Relaxed structures: SrCuP

One point defect at a time was put into SrCuP: P vacancy; Cu-on-P antisite; Sr vacancy. The perfect cell has 24 atoms. Its lattice was held, and the atoms relaxed.

A neutral P vacancy in SrCuP (P63/mmc), 24-atom cell, relaxed in r2SCAN (VASP):
{"group": "P-6m2", "cell": {"a": 8.212, "c": 8.518}, "sites": [["Cu", "1a", 0, 0, 0], ["Cu", "1d", "1/3", "2/3", 0.5], ["Cu", "3j", 0.003, 0.5015, 0], ["Cu", "3k", 0.3714, 0.1857, 0.5], ["P", "1c", "1/3", "2/3", 0], ["P", "3j", 0.3311, 0.1655, 0], ["P", "3k", 0.0052, 0.5026, 0.5], ["Sr", "2i", "2/3", "1/3", 0.2365], ["Sr", "6n", 0.1657, 0.3314, 0.2512]]}

A neutral Cu-on-P antisite in SrCuP (P63/mmc), 24-atom cell, relaxed in r2SCAN (VASP):
{"group": "P-6m2", "cell": {"a": 8.212, "c": 8.518}, "sites": [["Cu", "1a", 0, 0, 0], ["Cu", "1b", 0, 0, 0.5], ["Cu", "1d", "1/3", "2/3", 0.5], ["Cu", "3j", 0.0001, 0.5001, 0], ["Cu", "3k", 0.3522, 0.1761, 0.5], ["P", "1c", "1/3", "2/3", 0], ["P", "3j", 0.3328, 0.1664, 0], ["P", "3k", 0.003, 0.5015, 0.5], ["Sr", "2i", "2/3", "1/3", 0.2433], ["Sr", "6n", 0.1668, 0.3337, 0.2484]]}

A neutral Cu-on-P antisite in SrCuP (P63/mmc), 24-atom cell, relaxed in PBEsol (VASP):
{"group": "P-6m2", "cell": {"a": 8.135, "c": 8.435}, "sites": [["Cu", "1a", 0, 0, 0], ["Cu", "1b", 0, 0, 0.5], ["Cu", "1d", "1/3", "2/3", 0.5], ["Cu", "3j", 0.0002, 0.5001, 0], ["Cu", "3k", 0.3531, 0.1765, 0.5], ["P", "1c", "1/3", "2/3", 0], ["P", "3j", 0.3326, 0.1663, 0], ["P", "3k", 0.0036, 0.5018, 0.5], ["Sr", "2i", "2/3", "1/3", 0.2429], ["Sr", "6n", 0.1669, 0.3338, 0.2484]]}

A neutral Sr vacancy in SrCuP (P63/mmc), 24-atom cell, relaxed in r2SCAN (VASP):
{"group": "P-3m1", "cell": {"a": 8.212, "c": 8.518}, "sites": [["Cu", "2d", "1/3", "2/3", 0.2545], ["Cu", "6i", 0.1625, 0.325, 0.7555], ["P", "2d", "1/3", "2/3", 0.7544], ["P", "6i", 0.1677, 0.3354, 0.254], ["Sr", "1b", 0, 0, 0.5], ["Sr", "3e", 0, 0.5, 0], ["Sr", "3f", 0, 0.5, 0.5]]}

A neutral Sr vacancy in SrCuP (P63/mmc), 24-atom cell, relaxed in PBEsol (VASP):
{"group": "P-3m1", "cell": {"a": 8.135, "c": 8.435}, "sites": [["Cu", "2d", "1/3", "2/3", 0.2543], ["Cu", "6i", 0.163, 0.3261, 0.7554], ["P", "2d", "1/3", "2/3", 0.7541], ["P", "6i", 0.1674, 0.3349, 0.2536], ["Sr", "1b", 0, 0, 0.5], ["Sr", "3e", 0, 0.5, 0], ["Sr", "3f", 0, 0.5, 0.5]]}
